Relaxed structures: NbFe3Ga2

Films of NbFe3Ga2 with (10-10) faces were cut to different thicknesses. Each has the bulk's composition, and bare surfaces. Indices refer to the conventional cell of the ordered crystal (P-3m1). On the cubic axes of the simpler crystal in which Ga and Nb aren't told apart, (10-10) is of the type {211}. The in-plane lattice was held at the bulk's, and all atoms relaxed.

NbFe3Ga2 (P-3m1), spin-polarized, relaxed in r2SCAN (doubtful):
{"group": "P-3m1", "cell": {"a": 4.271, "c": 10.316}, "sites": [["Fe", "2c", 0, 0, 0.2651], ["Fe", "2d", "1/3", "2/3", 0.4413], ["Fe", "2d", "1/3", "2/3", 0.9284], ["Ga", "1a", 0, 0, 0], ["Ga", "1b", 0, 0, 0.5], ["Ga", "2d", "1/3", "2/3", 0.6852], ["Nb", "2d", "1/3", "2/3", 0.1728]]}

The (10-10) surface of NbFe3Ga2 (P-3m1), 7.1 Å film, spin-polarized, relaxed in PBEsol:
24
Lattice="4.1105 0 0 0 10.0271 0 0 0 18.9329" pbc="T T F"
Ga 0 6.654 6.469
Nb 0 1.714 6.599
Fe 0 9.15 6.612
Fe 0 4.104 6.907
Ga 2.055 5.173 7.402
Ga 2.055 0.112 7.549
Fe 2.055 7.677 7.462
Fe 2.055 2.674 7.693
Fe 0 0.823 8.833
Nb 0 8.35 8.827
Fe 0 5.619 8.925
Ga 0 3.218 9.141
Ga 2.055 6.809 9.792
Fe 2.055 4.408 10.008
Nb 2.055 1.677 10.106
Fe 2.055 9.205 10.1
Fe 0 7.353 11.24
Ga 0 9.916 11.384
Fe 0 2.35 11.471
Ga 0 4.854 11.531
Fe 2.055 5.923 12.026
Fe 2.055 0.877 12.321
Nb 2.055 8.313 12.334
Ga 2.055 3.373 12.464

The (10-10) surface of NbFe3Ga2 (P-3m1), 7.1 Å film, spin-polarized, relaxed in r2SCAN (doubtful):
24
Lattice="4.2545 0 0 0 10.2402 0 0 0 18.9329" pbc="T T F"
Fe 0 9.352 6.498
Ga 0 6.796 6.553
Nb 0 1.862 6.659
Ga 2.127 5.43 6.99
Fe 0 4.299 7.15
Fe 2.127 8.052 7.164
Ga 2.127 0.25 7.537
Fe 2.127 2.973 7.691
Nb 0 8.596 8.809
Fe 0 0.835 8.853
Ga 0 3.221 9.34
Fe 0 5.765 9.27
Ga 2.127 7.019 9.593
Fe 2.127 4.475 9.663
Nb 2.127 1.644 10.124
Fe 2.127 9.406 10.08
Fe 0 7.267 11.242
Ga 0 9.99 11.396
Fe 0 2.188 11.769
Fe 2.127 5.941 11.783
Ga 0 4.81 11.943
Nb 2.127 8.379 12.274
Fe 2.127 0.888 12.435
Ga 2.127 3.444 12.38

The (10-10) surface of NbFe3Ga2 (P-3m1), 10.7 Å film, spin-polarized, relaxed in PBEsol:
36
Lattice="4.1105 0 0 0 10.0271 0 0 0 22.4926" pbc="T T F"
Ga 0 6.662 6.467
Nb 0 1.639 6.56
Fe 0 9.102 6.628
Fe 0 4.143 6.75
Ga 2.055 0.017 7.579
Fe 2.055 2.592 7.613
Ga 2.055 5.051 7.621
Fe 2.055 7.532 7.602
Fe 0 0.857 8.795
Fe 0 5.751 8.834
Nb 0 8.319 8.86
Ga 0 3.298 8.991
Ga 2.055 6.707 10.025
Nb 2.055 1.712 10.066
Fe 2.055 4.23 10.073
Fe 2.055 9.217 10.051
Ga 0 0 11.246
Ga 0 5.014 11.246
Fe 0 7.496 11.216
Fe 0 2.531 11.277
Fe 2.055 0.81 12.442
Fe 2.055 5.798 12.42
Nb 2.055 8.315 12.427
Ga 2.055 3.32 12.467
Ga 0 6.729 13.501
Nb 0 1.708 13.633
Fe 0 4.276 13.659
Fe 0 9.17 13.697
Fe 2.055 2.495 14.891
Ga 2.055 4.977 14.871
Fe 2.055 7.435 14.88
Ga 2.055 10.01 14.914
Fe 0 5.884 15.742
Fe 0 0.925 15.864
Nb 0 8.388 15.932
Ga 0 3.365 16.026
